Relaxed structures: In7Te

A uniaxial stress strained In7Te along [110]. Positive strain is tensile. The atoms and the rest of the lattice relaxed, so that the only stress is the imposed one.

In7Te (Fm-3m), relaxed in PBEsol (our DFT code):
{"group": "Fm-3m", "cell": {"a": 9.483}, "sites": [["In", "4a", 0, 0, 0], ["In", "24d", 0, 0.25, 0.25], ["Te", "4b", 0, 0, 0.5]]}

In7Te (Fm-3m), relaxed in vdW-DF3-opt1 (Quantum ESPRESSO):
{"group": "Fm-3m", "cell": {"a": 9.554}, "sites": [["In", "4a", 0, 0, 0], ["In", "24d", 0, 0.25, 0.25], ["Te", "4b", 0, 0, 0.5]]}

In7Te (Fm-3m), relaxed in HSE06 (our DFT code):
{"group": "Fm-3m", "cell": {"a": 9.66}, "sites": [["In", "4a", 0, 0, 0], ["In", "24d", 0, 0.25, 0.25], ["Te", "4b", 0, 0, 0.5]]}

In7Te (Fm-3m), -1.5% uniaxial strain along [110], relaxed in r2SCAN (our DFT code) (doubtful: the k-mesh, or the interpolation on it, may be too coarse):
{"group": "Immm", "cell": {"a": 6.698, "b": 6.766, "c": 9.774}, "sites": [["In", "2a", 0, 0, 0], ["In", "2b", 0, 0.5, 0.5], ["In", "2d", 0, 0.5, 0], ["In", "8k", 0.25, 0.25, 0.25], ["Te", "2c", 0, 0, 0.5]]}

In7Te (Fm-3m), -1.5% uniaxial strain along [110], relaxed in PBEsol (our DFT code) (doubtful: the k-mesh, or the interpolation on it, may be too coarse):
{"group": "Immm", "cell": {"a": 6.605, "b": 6.681, "c": 9.617}, "sites": [["In", "2a", 0, 0, 0], ["In", "2b", 0, 0.5, 0.5], ["In", "2d", 0, 0.5, 0], ["In", "8k", 0.25, 0.25, 0.25], ["Te", "2c", 0, 0, 0.5]]}

In7Te (Fm-3m), -1.5% uniaxial strain along [110], relaxed in HSE06 (our DFT code) (doubtful: the k-mesh, or the interpolation on it, may be too coarse):
{"group": "Immm", "cell": {"a": 6.68, "b": 6.728, "c": 10.061}, "sites": [["In", "2a", 0, 0, 0], ["In", "2b", 0, 0.5, 0.5], ["In", "2d", 0, 0.5, 0], ["In", "8k", 0.25, 0.25, 0.25], ["Te", "2c", 0, 0, 0.5]]}

In7Te (Fm-3m), -0.75% uniaxial strain along [110], relaxed in r2SCAN (our DFT code) (doubtful: the k-mesh, or the interpolation on it, may be too coarse):
{"group": "Immm", "cell": {"a": 6.749, "b": 6.778, "c": 9.704}, "sites": [["In", "2a", 0, 0, 0], ["In", "2b", 0, 0.5, 0.5], ["In", "2d", 0, 0.5, 0], ["In", "8k", 0.25, 0.25, 0.25], ["Te", "2c", 0, 0, 0.5]]}

In7Te (Fm-3m), -0.75% uniaxial strain along [110], relaxed in PBEsol (our DFT code) (doubtful: the k-mesh, or the interpolation on it, may be too coarse):
{"group": "Immm", "cell": {"a": 6.655, "b": 6.689, "c": 9.559}, "sites": [["In", "2a", 0, 0, 0], ["In", "2b", 0, 0.5, 0.5], ["In", "2d", 0, 0.5, 0], ["In", "8k", 0.25, 0.25, 0.25], ["Te", "2c", 0, 0, 0.5]]}

In7Te (Fm-3m), -0.75% uniaxial strain along [110], relaxed in HSE06 (our DFT code) (doubtful: the k-mesh, or the interpolation on it, may be too coarse):
{"group": "Immm", "cell": {"a": 6.759, "b": 6.779, "c": 9.854}, "sites": [["In", "2a", 0, 0, 0], ["In", "2b", 0, 0.5, 0.5], ["In", "2d", 0, 0.5, 0], ["In", "8k", 0.25, 0.25, 0.25], ["Te", "2c", 0, 0, 0.5]]}

In7Te (Fm-3m), +0.75% uniaxial strain along [110], relaxed in r2SCAN (our DFT code) (doubtful: the k-mesh, or the interpolation on it, may be too coarse):
{"group": "Immm", "cell": {"a": 6.818, "b": 6.851, "c": 9.538}, "sites": [["In", "2a", 0, 0, 0], ["In", "2b", 0, 0.5, 0.5], ["In", "2d", 0, 0.5, 0], ["In", "8k", 0.25, 0.25, 0.25], ["Te", "2c", 0, 0, 0.5]]}

In7Te (Fm-3m), +0.75% uniaxial strain along [110], relaxed in PBEsol (our DFT code) (doubtful: the k-mesh, or the interpolation on it, may be too coarse):
{"group": "Immm", "cell": {"a": 6.723, "b": 6.756, "c": 9.407}, "sites": [["In", "2a", 0, 0, 0], ["In", "2b", 0, 0.5, 0.5], ["In", "2d", 0, 0.5, 0], ["In", "8k", 0.25, 0.25, 0.25], ["Te", "2c", 0, 0, 0.5]]}

In7Te (Fm-3m), +0.75% uniaxial strain along [110], relaxed in HSE06 (our DFT code) (doubtful: the k-mesh, or the interpolation on it, may be too coarse):
{"group": "Immm", "cell": {"a": 6.84, "b": 6.882, "c": 9.572}, "sites": [["In", "2a", 0, 0, 0], ["In", "2b", 0, 0.5, 0.5], ["In", "2d", 0, 0.5, 0], ["In", "8k", 0.25, 0.25, 0.25], ["Te", "2c", 0, 0, 0.5]]}

In7Te (Fm-3m), +1.5% uniaxial strain along [110], relaxed in r2SCAN (our DFT code) (doubtful: the k-mesh, or the interpolation on it, may be too coarse):
{"group": "Immm", "cell": {"a": 6.826, "b": 6.902, "c": 9.477}, "sites": [["In", "2a", 0, 0, 0], ["In", "2b", 0, 0.5, 0.5], ["In", "2d", 0, 0.5, 0], ["In", "8k", 0.25, 0.25, 0.25], ["Te", "2c", 0, 0, 0.5]]}

In7Te (Fm-3m), +1.5% uniaxial strain along [110], relaxed in PBEsol (our DFT code) (doubtful: the k-mesh, or the interpolation on it, may be too coarse):
{"group": "Immm", "cell": {"a": 6.735, "b": 6.806, "c": 9.341}, "sites": [["In", "2a", 0, 0, 0], ["In", "2b", 0, 0.5, 0.5], ["In", "2d", 0, 0.5, 0], ["In", "8k", 0.25, 0.25, 0.25], ["Te", "2c", 0, 0, 0.5]]}

In7Te (Fm-3m), +1.5% uniaxial strain along [110], relaxed in vdW-DF3-opt1 (Quantum ESPRESSO) (doubtful: the k-mesh, or the interpolation on it, may be too coarse):
{"group": "Immm", "cell": {"a": 6.781, "b": 6.857, "c": 9.419}, "sites": [["In", "2a", 0, 0, 0], ["In", "2b", 0, 0.5, 0.5], ["In", "2d", 0, 0.5, 0], ["In", "8k", 0.25, 0.25, 0.25], ["Te", "2c", 0, 0, 0.5]]}

In7Te (Fm-3m), +1.5% uniaxial strain along [110], other dimensions held, relaxed in r2SCAN (our DFT code):
{"group": "Immm", "cell": {"a": 6.8, "b": 6.902, "c": 9.617}, "sites": [["In", "2a", 0, 0, 0], ["In", "2b", 0, 0.5, 0.5], ["In", "2d", 0, 0.5, 0], ["In", "8k", 0.25, 0.25, 0.25], ["Te", "2c", 0, 0, 0.5]]}

In7Te (Fm-3m), +1.5% uniaxial strain along [110], other dimensions held, relaxed in PBEsol (our DFT code):
{"group": "Immm", "cell": {"a": 6.706, "b": 6.806, "c": 9.483}, "sites": [["In", "2a", 0, 0, 0], ["In", "2b", 0, 0.5, 0.5], ["In", "2d", 0, 0.5, 0], ["In", "8k", 0.25, 0.25, 0.25], ["Te", "2c", 0, 0, 0.5]]}

In7Te (Fm-3m), +1.5% uniaxial strain along [110], other dimensions held, relaxed in HSE06 (our DFT code):
{"group": "Immm", "cell": {"a": 6.831, "b": 6.933, "c": 9.66}, "sites": [["In", "2a", 0, 0, 0], ["In", "2b", 0, 0.5, 0.5], ["In", "2d", 0, 0.5, 0], ["In", "8k", 0.25, 0.25, 0.25], ["Te", "2c", 0, 0, 0.5]]}
